Relaxed structures: FeCo2NiB4

A uniaxial stress strained FeCo2NiB4 along [001]. Positive strain is tensile. Indices refer to the conventional cell of the ordered crystal (Amm2). The atoms and the rest of the lattice relaxed, so that the only stress is the imposed one.

FeCo2NiB4 (Amm2), -1.2% uniaxial strain along [001], spin-polarized, relaxed in PBEsol (VASP):
{"group": "Amm2", "cell": {"a": 6.051, "b": 2.841, "c": 7.102}, "sites": [["B", "2a", 0, 0, 0.4282], ["B", "2b", 0.5, 0, 0.4242], ["B", "4c", 0.2554, 0, 0.572], ["Co", "4c", 0.2414, 0, 0.8611], ["Fe", "2b", 0.5, 0, 0.1381], ["Ni", "2a", 0, 0, 0.1432]]}

FeCo2NiB4 (Amm2), +1.2% uniaxial strain along [001], spin-polarized, relaxed in PBEsol (VASP):
{"group": "Amm2", "cell": {"a": 6.014, "b": 2.815, "c": 7.274}, "sites": [["B", "2a", 0, 0, 0.4275], ["B", "2b", 0.5, 0, 0.4242], ["B", "4c", 0.2549, 0, 0.5721], ["Co", "4c", 0.242, 0, 0.8614], ["Fe", "2b", 0.5, 0, 0.1382], ["Ni", "2a", 0, 0, 0.1431]]}

FeCo2NiB4 (Amm2), +2.4% uniaxial strain along [001], spin-polarized, relaxed in PBEsol (VASP):
{"group": "Amm2", "cell": {"a": 5.996, "b": 2.803, "c": 7.36}, "sites": [["B", "2a", 0, 0, 0.4274], ["B", "2b", 0.5, 0, 0.4243], ["B", "4c", 0.2547, 0, 0.5719], ["Co", "4c", 0.2423, 0, 0.8616], ["Fe", "2b", 0.5, 0, 0.1382], ["Ni", "2a", 0, 0, 0.1431]]}

FeCo2NiB4 (Amm2), +2.4% uniaxial strain along [001], spin-polarized, relaxed in r2SCAN (VASP):
{"group": "Amm2", "cell": {"a": 5.943, "b": 2.857, "c": 7.386}, "sites": [["B", "2a", 0, 0, 0.4274], ["B", "2b", 0.5, 0, 0.4256], ["B", "4c", 0.2534, 0, 0.5705], ["Co", "4c", 0.2423, 0, 0.8612], ["Fe", "2b", 0.5, 0, 0.1404], ["Ni", "2a", 0, 0, 0.1433]]}

FeCo2NiB4 (Amm2), +2.4% uniaxial strain along [001], other dimensions held, spin-polarized, relaxed in PBEsol (VASP):
{"group": "Amm2", "cell": {"a": 6.032, "b": 2.828, "c": 7.36}, "sites": [["B", "2a", 0, 0, 0.4276], ["B", "2b", 0.5, 0, 0.4245], ["B", "4c", 0.2549, 0, 0.5717], ["Co", "4c", 0.242, 0, 0.8619], ["Fe", "2b", 0.5, 0, 0.1379], ["Ni", "2a", 0, 0, 0.143]]}
